Relaxed structures: La2CoTiO6

In La2CoTiO6, every Ti atom was replaced by Si or Hf. Each began in the structure of La2CoTiO6, and the atoms and the lattice relaxed within its symmetry.

La2CoSiO6 (P4/mmm), held on the lattice of La2CoTiO6, spin-polarized, relaxed in PBEsol (VASP):
{"group": "P4/mmm", "cell": {"a": 3.873, "c": 7.578}, "sites": [["Co", "1d", 0.5, 0.5, 0.5], ["La", "2g", 0, 0, 0.2639], ["O", "2e", 0, 0.5, 0.5], ["O", "2f", 0, 0.5, 0], ["O", "2h", 0.5, 0.5, 0.2233], ["Si", "1c", 0.5, 0.5, 0]]}
